LuNi2Ga2 (I4/mmm)

LuNi2Ga2 was derived from LuNi2Si2 (I4/mmm) by replacing Si by Ga.

We optimised the atoms and lattice with plane-wave r2SCAN in VASP, keeping the symmetry. For comparison we relaxed it with PBEsol (VASP) and the machine-learned potential PET-OMat-S.

Computing times, on virtual CPUs of a shared Intel Xeon server
Method | k-points | One run
r2SCAN (VASP) | 9×9×9 | not given
r2SCAN (GPAW) | 9×9×9 | 3.4 min on 8 CPUs
PBEsol (VASP) | 9×9×9 | not given
SCAN (VASP) | 9×9×9 | not given
PET-OMat-S | n/a | under 1 s on 1 CPU
One run is the wall time to compute the 5-atom cell from scratch, at fixed geometry with those k-points, plus any analysis of its bands, orbitals and charges, which differs between methods.

The properties listed below are for a state with no moment on Ni. The density of states is a broadened average over interpolated bands, and can be 20% or more from the value at the Fermi level itself.

Property | Method and value
Formation energy (eV/atom) | r2SCAN gives −0.550, PBEsol gives −0.536, PET-OMat-S gives −0.510
Volume per atom (Å³) | r2SCAN gives 15.60, PBEsol gives 15.33, PET-OMat-S gives 15.85
Bulk modulus (GPa) | PBEsol gives 119, PET-OMat-S gives 111
Density of states at E_F (states/eV per atom) | r2SCAN gives 0.73, PBEsol gives 0.74
Highest phonon at Γ (cm⁻¹) | PBEsol gives 270, PET-OMat-S gives 260

It has no band gap in r2SCAN, and the states at the Fermi level are mainly Ni d.

At 0 K, PBEsol finds no imaginary vibration at the zone centre.

The crystal is tetragonal, I4/mmm (No. 139), with a = 3.948 Å, c = 10.008 Å. Its sites are Ga 4e (0, 0, 0.3755); Ni 4d (0, 1/2, 1/4); Lu 2a (0, 0, 0).